Tetragonal Mg3CdSn2O6 from first principles

The starting structure is that of SnO (P4/nmm), with 1/2 of the Sn replaced by Mg and 1/6 of the Sn replaced by Cd in one ordered arrangement.

How was it computed?
We optimised the atoms and lattice with plane-wave r2SCAN+rVV10 in VASP, keeping the symmetry. We then ran the hybrid HSE06 (VASP) and TASK (VASP) on the result. For comparison we relaxed it with rev-vdW-DF2 (VASP).

Computing times, on virtual CPUs of a shared Intel Xeon server
Method | k-points | One run
r2SCAN+rVV10 (VASP) | 6×6×2 | 3 min on 2 CPUs
rev-vdW-DF2 (VASP) | 6×6×2 | 2.4 min on 2 CPUs
r2SCAN (VASP) | 6×6×2 | 5.1 min on 1 CPU
TASK (VASP) | 6×6×2 | 4 min on 1 CPU
HSEsol (VASP) | 4×4×1 | 3.6 min on 6 CPUs
HSE06 (VASP) | 10×10×4 | 56 min on 16 CPUs
One run is the wall time to compute the 12-atom cell from scratch, at fixed geometry with those k-points, plus any analysis of its bands, orbitals and charges, which differs between methods. HSE06 (VASP) takes its exact exchange from every second k-point along each axis.

A machine-learned potential finds that this structure, once disturbed, distorts and gains at least 140 meV per atom. TASK is a meta-GGA for band gaps, whose exchange depends strongly on the kinetic energy density, with LDA correlation.

Where are the atoms?
The crystal is tetragonal (P4mm). Its primitive cell in extended XYZ format, in Å:
12
Lattice="3.9219 0 0 0 3.9219 0 0 0 12.5212" pbc="T T T"
O 1.961 0 0.217
O 0 1.961 0.217
O 1.961 0 3.614
O 0 1.961 3.614
O 1.961 0 8.251
O 0 1.961 8.251
Mg 1.961 1.961 3.12
Mg 1.961 1.961 7.851
Mg 1.961 1.961 12.317
Cd 0 0 1.113
Sn 0 0 4.708
Sn 0 0 9.331

Mg has 4 O at 2.00 to 2.02 Å; Cd has 4 O at 2.16 Å; Sn has 4 O at 2.24 to 2.25 Å.

What does the calculation predict?
Property | Method and value
Band gap (eV) | r2SCAN+rVV10 gives 0.14, HSE06 gives 0.94, rev-vdW-DF2 gives 0.03, TASK gives 0.88
Formation energy (eV/atom) | r2SCAN+rVV10 gives −1.828, rev-vdW-DF2 gives −1.789
Volume per atom (Å³) | r2SCAN+rVV10 gives 16.05, rev-vdW-DF2 gives 16.43
Harmonic-mean electron mass (m_e) | TASK gives 0.401
Harmonic-mean hole mass (m_e) | TASK gives 1.32